Relaxed structures: MnNiP

In MnNiP, every Ni atom was replaced by Co, Pd or Pt. Each began in the structure of MnNiP, and the atoms and the lattice relaxed within its symmetry.

MnNiP (P4/nmm), spin-polarized, relaxed in WC (GPAW):
{"group": "P4/nmm", "origin": 2, "cell": {"a": 3.386, "c": 5.825}, "sites": [["Mn", "2c", 0.25, 0.25, 0.6333], ["Ni", "2a", 0.25, 0.75, 0], ["P", "2c", 0.25, 0.25, 0.2562]]}

MnNiP (P4/nmm), spin-polarized, relaxed in r2SCAN+rVV10 (VASP) (doubtful):
{"group": "P4/nmm", "origin": 2, "cell": {"a": 3.49, "c": 5.9}, "sites": [["Mn", "2c", 0.25, 0.25, 0.6432], ["Ni", "2a", 0.25, 0.75, 0], ["P", "2c", 0.25, 0.25, 0.2472]]}

MnCoP (P4/nmm), spin-polarized, relaxed in r2SCAN+rVV10 (VASP):
{"group": "P4/nmm", "origin": 2, "cell": {"a": 3.484, "c": 5.756}, "sites": [["Co", "2a", 0.25, 0.75, 0], ["Mn", "2c", 0.25, 0.25, 0.6481], ["P", "2c", 0.25, 0.25, 0.2402]]}

MnPdP (P4/nmm), spin-polarized, unstable to distortion according to a learned potential, relaxed in PBEsol (VASP):
{"group": "P4/nmm", "origin": 2, "cell": {"a": 3.629, "c": 6.023}, "sites": [["Mn", "2c", 0.25, 0.25, 0.629], ["P", "2c", 0.25, 0.25, 0.2747], ["Pd", "2a", 0.25, 0.75, 0]]}

MnPdP (P4/nmm), spin-polarized, unstable to distortion according to a learned potential, relaxed in r2SCAN+rVV10 (VASP) (doubtful):
{"group": "P4/nmm", "origin": 2, "cell": {"a": 3.813, "c": 6.144}, "sites": [["Mn", "2c", 0.25, 0.25, 0.6598], ["P", "2c", 0.25, 0.25, 0.2727], ["Pd", "2a", 0.25, 0.75, 0]]}

MnPtP (P4/nmm), spin-polarized, unstable to distortion according to a learned potential, relaxed in WC (GPAW):
{"group": "P4/nmm", "origin": 2, "cell": {"a": 3.702, "c": 6.011}, "sites": [["Mn", "2c", 0.25, 0.25, 0.6296], ["P", "2c", 0.25, 0.25, 0.2784], ["Pt", "2a", 0.25, 0.75, 0]]}

MnPtP (P4/nmm), spin-polarized, unstable to distortion according to a learned potential, relaxed in r2SCAN+rVV10 (VASP) (doubtful):
{"group": "P4/nmm", "origin": 2, "cell": {"a": 3.864, "c": 6.096}, "sites": [["Mn", "2c", 0.25, 0.25, 0.6601], ["P", "2c", 0.25, 0.25, 0.2736], ["Pt", "2a", 0.25, 0.75, 0]]}

MnPdP (P4/nmm), held on the lattice of MnNiP, spin-polarized, relaxed in PBEsol (VASP):
{"group": "P4/nmm", "origin": 2, "cell": {"a": 3.371, "c": 5.81}, "sites": [["Mn", "2c", 0.25, 0.25, 0.6337], ["P", "2c", 0.25, 0.25, 0.2846], ["Pd", "2a", 0.25, 0.75, 0]]}

MnPdP (P4/nmm), held on the lattice of MnNiP, spin-polarized, relaxed in r2SCAN+rVV10 (VASP) (doubtful):
{"group": "P4/nmm", "origin": 2, "cell": {"a": 3.558, "c": 5.843}, "sites": [["Mn", "2c", 0.25, 0.25, 0.6524], ["P", "2c", 0.25, 0.25, 0.2802], ["Pd", "2a", 0.25, 0.75, 0]]}
